Relaxed structures: NiSnSb

Films of NiSnSb were cut with (010), (100) or (110) faces. Each has the bulk's composition, and bare surfaces. Indices refer to the conventional cell of the ordered crystal (Pmn21). The in-plane lattice was held at the bulk's, and all atoms relaxed.

NiSnSb (Pmn21), relaxed in PBEsol:
{"group": "Pmn2_1", "cell": {"a": 3.431, "b": 5.488, "c": 6.46}, "sites": [["Ni", "2a", 0, 0.2393, 0.0001], ["Sb", "2a", 0, 0.0511, 0.6436], ["Sn", "2a", 0, 0.4562, 0.3511]]}

NiSnSb (Pmn21), relaxed in r2SCAN+rVV10:
{"group": "Pmn2_1", "cell": {"a": 3.471, "b": 5.465, "c": 6.48}, "sites": [["Ni", "2a", 0, 0.2392, 0], ["Sb", "2a", 0, 0.0502, 0.6425], ["Sn", "2a", 0, 0.4563, 0.3523]]}

The (010) surface of NiSnSb (Pmn21), 10.9 Å film, relaxed in r2SCAN:
12
Lattice="6.5044 0 0 0 3.504 0 0 0 23.4306" pbc="T T F"
Sn 1.169 1.752 6.496
Ni 3.233 1.752 7.884
Sb 5.615 1.752 8.591
Sb 2.224 0 9.222
Ni 6.439 0 10.289
Sn 4.153 0 11.473
Sn 0.901 1.752 11.958
Ni 3.187 1.752 13.141
Sb 5.476 1.752 14.208
Sb 2.363 0 14.839
Ni 6.486 0 15.546
Sn 4.422 0 16.935

The (010) surface of NiSnSb (Pmn21), 10.9 Å film, relaxed in PBEsol:
12
Lattice="6.4601 0 0 0 3.432 0 0 0 23.4306" pbc="T T F"
Sn 1.157 1.716 6.486
Ni 3.225 1.716 7.86
Sb 5.574 1.716 8.596
Sb 2.196 0 9.22
Ni 6.393 0 10.303
Sn 4.133 0 11.462
Sn 0.903 1.716 11.968
Ni 3.163 1.716 13.128
Sb 5.426 1.716 14.211
Sb 2.344 0 14.834
Ni 6.455 0 15.57
Sn 4.387 0 16.944

The (010) surface of NiSnSb (Pmn21), 10.9 Å film, relaxed in r2SCAN+rVV10:
12
Lattice="6.4801 0 0 0 3.4711 0 0 0 23.4306" pbc="T T F"
Sn 1.156 1.736 6.494
Ni 3.221 1.736 7.874
Sb 5.591 1.736 8.592
Sb 2.221 0 9.232
Ni 6.416 0 10.293
Sn 4.142 0 11.471
Sn 0.902 1.736 11.96
Ni 3.176 1.736 13.137
Sb 5.461 1.736 14.198
Sb 2.351 0 14.839
Ni 6.461 0 15.557
Sn 4.396 0 16.937

The (100) surface of NiSnSb (Pmn21), 10.3 Å film, relaxed in r2SCAN:
18
Lattice="5.4695 0 0 0 6.5044 0 0 0 21.6086" pbc="T T F"
Sb 0.229 5.49 6.325
Ni 1.263 3.285 6.635
Sn 2.303 1.019 6.67
Sn 2.924 4.281 8.141
Ni 4.164 6.503 8.107
Sb 5.146 2.323 8.197
Ni 1.297 3.231 9.936
Sb 0.233 5.555 9.877
Sn 2.496 0.937 9.957
Sb 5.236 2.303 11.732
Sn 2.973 4.189 11.651
Ni 4.173 6.484 11.673
Sb 0.323 5.575 13.411
Sn 2.546 1.029 13.467
Ni 1.306 3.251 13.502
Sn 3.166 4.271 14.939
Ni 4.206 0.033 14.973
Sb 5.241 2.238 15.283

The (100) surface of NiSnSb (Pmn21), 10.3 Å film, relaxed in PBEsol:
18
Lattice="5.4868 0 0 0 6.4601 0 0 0 21.6086" pbc="T T F"
Sb 0.224 5.458 6.471
Ni 1.253 3.264 6.732
Sn 2.318 1.031 6.756
Ni 4.153 0.005 8.187
Sn 2.938 4.257 8.191
Sb 5.136 2.3 8.255
Sb 0.243 5.5 9.886
Sn 2.492 0.929 9.999
Ni 1.3 3.197 9.95
Sn 2.995 4.159 11.61
Sb 5.244 2.27 11.722
Ni 4.187 6.427 11.658
Sn 2.549 1.026 13.417
Ni 1.334 3.235 13.421
Sb 0.351 5.53 13.354
Ni 4.234 0.034 14.877
Sn 3.169 4.261 14.853
Sb 5.263 2.228 15.137

The (100) surface of NiSnSb (Pmn21), 10.3 Å film, relaxed in r2SCAN+rVV10:
18
Lattice="5.4659 0 0 0 6.4801 0 0 0 21.6086" pbc="T T F"
Sb 0.223 5.472 6.365
Sn 2.307 1.017 6.696
Ni 1.26 3.272 6.665
Ni 4.155 6.479 8.137
Sb 5.137 2.313 8.22
Sn 2.924 4.262 8.164
Ni 1.297 3.218 9.945
Sb 0.239 5.533 9.883
Sn 2.491 0.935 9.967
Sn 2.975 4.175 11.641
Sb 5.227 2.293 11.726
Ni 4.169 6.458 11.663
Sn 2.542 1.022 13.445
Sb 0.329 5.553 13.388
Ni 1.311 3.239 13.472
Ni 4.206 0.032 14.944
Sn 3.159 4.257 14.912
Sb 5.242 2.232 15.244

The (110) surface of NiSnSb (Pmn21), 8.7 Å film, relaxed in r2SCAN:
18
Lattice="6.5044 0 0 0 6.4958 0 0 0 20.0223" pbc="T T F"
Sb 2.273 4.573 6.468
Sn 1.096 1.394 6.857
Ni 0.082 5.626 7.115
Sn 4.218 0.092 7.379
Ni 3.255 2.479 7.481
Sb 5.61 3.428 7.73
Sn 0.925 6.076 9.468
Sb 2.233 3.097 9.603
Ni 3.174 0.794 9.763
Ni 6.427 3.873 10.26
Sb 5.485 1.571 10.419
Sn 4.177 5.087 10.554
Sb 2.358 1.239 12.292
Ni 0.003 2.188 12.541
Sn 0.966 4.575 12.643
Ni 3.335 5.538 12.907
Sn 4.348 3.274 13.165
Sb 5.525 0.095 13.554

The (110) surface of NiSnSb (Pmn21), 8.7 Å film, relaxed in PBEsol:
18
Lattice="6.4601 0 0 0 6.4717 0 0 0 20.0223" pbc="T T F"
Sb 2.264 4.514 6.532
Sn 1.109 1.348 6.886
Ni 0.087 5.571 7.132
Sn 4.213 0.065 7.4
Ni 3.257 2.433 7.521
Sb 5.58 3.394 7.775
Sn 0.896 6.045 9.488
Sb 2.18 3.088 9.61
Ni 3.125 0.794 9.724
Ni 6.355 3.856 10.298
Sb 5.41 1.562 10.412
Sn 4.126 5.077 10.534
Sb 2.35 1.256 12.247
Ni 0.027 2.217 12.501
Sn 0.983 4.585 12.622
Ni 3.317 5.551 12.89
Sn 4.339 3.302 13.136
Sb 5.494 0.136 13.49

The (110) surface of NiSnSb (Pmn21), 8.7 Å film, relaxed in r2SCAN+rVV10:
18
Lattice="6.4801 0 0 0 6.4754 0 0 0 20.0223" pbc="T T F"
Sb 2.267 4.551 6.481
Sn 1.091 1.385 6.868
Ni 0.082 5.602 7.121
Sn 4.206 0.086 7.388
Ni 3.245 2.464 7.495
Sb 5.589 3.414 7.745
Sn 0.919 6.056 9.47
Sb 2.222 3.089 9.61
Ni 3.16 0.791 9.755
Ni 6.4 3.862 10.268
Sb 5.462 1.563 10.413
Sn 4.159 5.072 10.552
Sb 2.348 1.239 12.277
Ni 0.005 2.189 12.527
Sn 0.966 4.567 12.635
Ni 3.322 5.526 12.901
Sn 4.331 3.268 13.154
Sb 5.507 0.102 13.541
